Relaxed structures: TaNbCo8Al2

One point defect at a time was put into TaNbCo8Al2: Al vacancy (next to 3 Al, 12 Co and 1 Ta); Co vacancy (site 2 of 4). The perfect cell has 36 atoms. Its lattice was held, and the atoms relaxed.

A neutral Al vacancy (next to 3 Al, 12 Co and 1 Ta) in TaNbCo8Al2 (P3m1), 36-atom cell, spin-polarized, relaxed in r2SCAN:
{"group": "P31m", "cell": {"a": 8.201, "c": 7.688}, "sites": [["Al", "2b", "1/3", "2/3", 0.4428], ["Al", "3c", 0, 0.6855, 0.5507], ["Co", "3c", 0, 0.1613, 0.748], ["Co", "3c", 0, 0.3365, 0.0005], ["Co", "3c", 0, 0.3376, 0.5003], ["Co", "3c", 0, 0.508, 0.2549], ["Co", "6d", 0.1655, 0.8299, 0.254], ["Co", "6d", 0.1702, 0.5053, 0.7441], ["Nb", "3c", 0, 0.6744, 0.928], ["Ta", "1a", 0, 0, 0.0995], ["Ta", "2b", "1/3", "2/3", 0.0653]]}

A neutral Al vacancy (next to 3 Al, 12 Co and 1 Ta) in TaNbCo8Al2 (P3m1), 36-atom cell, spin-polarized, relaxed in PBEsol:
{"group": "P31m", "cell": {"a": 8.082, "c": 7.542}, "sites": [["Al", "2b", "1/3", "2/3", 0.5492], ["Al", "3c", 0, 0.7024, 0.4572], ["Co", "3c", 0, 0.163, 0.2432], ["Co", "3c", 0, 0.338, 0.4995], ["Co", "3c", 0, 0.3387, 0.9995], ["Co", "3c", 0, 0.5039, 0.7449], ["Co", "6d", 0.1665, 0.8297, 0.7522], ["Co", "6d", 0.17, 0.5025, 0.2522], ["Nb", "3c", 0, 0.6679, 0.0851], ["Ta", "1a", 0, 0, 0.8963], ["Ta", "2b", "1/3", "2/3", 0.9197]]}

A neutral Co vacancy (site 2 of 4) in TaNbCo8Al2 (P3m1), 36-atom cell, spin-polarized, relaxed in r2SCAN:
{"group": "P31m", "cell": {"a": 8.201, "c": 7.688}, "sites": [["Al", "3c", 0, 0.3314, 0.5554], ["Al", "3c", 0, 0.6686, 0.4442], ["Co", "1a", 0, 0, 0.4998], ["Co", "2b", "1/3", "2/3", 0.5005], ["Co", "2b", "1/3", "2/3", 0], ["Co", "3c", 0, 0.1666, 0.2455], ["Co", "3c", 0, 0.8328, 0.7524], ["Co", "6d", 0.1615, 0.667, 0.7458], ["Co", "6d", 0.1623, 0.4938, 0.2552], ["Nb", "3c", 0, 0.3297, 0.9268], ["Ta", "3c", 0, 0.663, 0.0736]]}

A neutral Co vacancy (site 2 of 4) in TaNbCo8Al2 (P3m1), 36-atom cell, spin-polarized, relaxed in PBEsol:
{"group": "P31m", "cell": {"a": 8.082, "c": 7.542}, "sites": [["Al", "3c", 0, 0.334, 0.4503], ["Al", "3c", 0, 0.6662, 0.5502], ["Co", "1a", 0, 0, 0.4996], ["Co", "2b", "1/3", "2/3", 0.4994], ["Co", "2b", "1/3", "2/3", 0.9998], ["Co", "3c", 0, 0.1667, 0.7575], ["Co", "3c", 0, 0.8328, 0.2431], ["Co", "6d", 0.1644, 0.6687, 0.25], ["Co", "6d", 0.1648, 0.4954, 0.7491], ["Nb", "3c", 0, 0.3328, 0.0829], ["Ta", "3c", 0, 0.6636, 0.9185]]}
